Relaxed structures: MnPtSb

In MnPtSb, every Pt atom was replaced by Ni or Au. Each began in the structure of MnPtSb, and the atoms and the lattice relaxed within its symmetry.

MnPtSb (F-43m), spin-polarized, relaxed in PBE (VASP):
{"group": "F-43m", "cell": {"a": 6.229}, "sites": [["Mn", "4b", 0, 0, 0.5], ["Pt", "4d", 0.25, 0.25, 0.75], ["Sb", "4a", 0, 0, 0]]}

MnPtSb (F-43m), spin-polarized, relaxed in revPBE (Quantum ESPRESSO):
{"group": "F-43m", "cell": {"a": 6.283}, "sites": [["Mn", "4b", 0, 0, 0.5], ["Pt", "4d", 0.25, 0.25, 0.75], ["Sb", "4a", 0, 0, 0]]}

MnPtSb (F-43m), spin-polarized, relaxed in vdW-DF-cx (SIESTA):
{"group": "F-43m", "cell": {"a": 6.194}, "sites": [["Mn", "4b", 0, 0, 0.5], ["Pt", "4d", 0.25, 0.25, 0.75], ["Sb", "4a", 0, 0, 0]]}

MnNiSb (F-43m), spin-polarized, relaxed in PBE (VASP):
{"group": "F-43m", "cell": {"a": 5.909}, "sites": [["Mn", "4b", 0, 0, 0.5], ["Ni", "4d", 0.25, 0.25, 0.75], ["Sb", "4a", 0, 0, 0]]}

MnNiSb (F-43m), spin-polarized, relaxed in revPBE (Quantum ESPRESSO):
{"group": "F-43m", "cell": {"a": 5.974}, "sites": [["Mn", "4b", 0, 0, 0.5], ["Ni", "4d", 0.25, 0.25, 0.75], ["Sb", "4a", 0, 0, 0]]}

MnNiSb (F-43m), spin-polarized, relaxed in vdW-DF-cx (SIESTA):
{"group": "F-43m", "cell": {"a": 5.861}, "sites": [["Mn", "4b", 0, 0, 0.5], ["Ni", "4d", 0.25, 0.25, 0.75], ["Sb", "4a", 0, 0, 0]]}

MnAuSb (F-43m), spin-polarized, not the ground state, relaxed in PBE (VASP):
{"group": "F-43m", "cell": {"a": 6.445}, "sites": [["Au", "4d", 0.25, 0.25, 0.75], ["Mn", "4b", 0, 0, 0.5], ["Sb", "4a", 0, 0, 0]]}

MnAuSb (F-43m), spin-polarized, not the ground state, relaxed in revPBE (Quantum ESPRESSO):
{"group": "F-43m", "cell": {"a": 6.514}, "sites": [["Au", "4d", 0.25, 0.25, 0.75], ["Mn", "4b", 0, 0, 0.5], ["Sb", "4a", 0, 0, 0]]}

MnAuSb (F-43m), spin-polarized, not the ground state, relaxed in r2SCAN (VASP):
{"group": "F-43m", "cell": {"a": 6.422}, "sites": [["Au", "4d", 0.25, 0.25, 0.75], ["Mn", "4b", 0, 0, 0.5], ["Sb", "4a", 0, 0, 0]]}

MnAuSb (F-43m), spin-polarized, not the ground state, relaxed in vdW-DF-cx (SIESTA):
{"group": "F-43m", "cell": {"a": 6.416}, "sites": [["Au", "4d", 0.25, 0.25, 0.75], ["Mn", "4b", 0, 0, 0.5], ["Sb", "4a", 0, 0, 0]]}

MnAuSb (F-43m), held on the lattice of MnPtSb, spin-polarized, relaxed in PBE (VASP):
{"group": "F-43m", "cell": {"a": 6.229}, "sites": [["Au", "4d", 0.25, 0.25, 0.75], ["Mn", "4b", 0, 0, 0.5], ["Sb", "4a", 0, 0, 0]]}

MnAuSb (F-43m), held on the lattice of MnPtSb, spin-polarized, relaxed in revPBE (Quantum ESPRESSO):
{"group": "F-43m", "cell": {"a": 6.283}, "sites": [["Au", "4d", 0.25, 0.25, 0.75], ["Mn", "4b", 0, 0, 0.5], ["Sb", "4a", 0, 0, 0]]}

MnAuSb (F-43m), held on the lattice of MnPtSb, spin-polarized, relaxed in r2SCAN (VASP):
{"group": "F-43m", "cell": {"a": 6.21}, "sites": [["Au", "4d", 0.25, 0.25, 0.75], ["Mn", "4b", 0, 0, 0.5], ["Sb", "4a", 0, 0, 0]]}

MnAuSb (F-43m), held on the lattice of MnPtSb, spin-polarized, relaxed in vdW-DF-cx (SIESTA):
{"group": "F-43m", "cell": {"a": 6.194}, "sites": [["Au", "4d", 0.25, 0.25, 0.75], ["Mn", "4b", 0, 0, 0.5], ["Sb", "4a", 0, 0, 0]]}
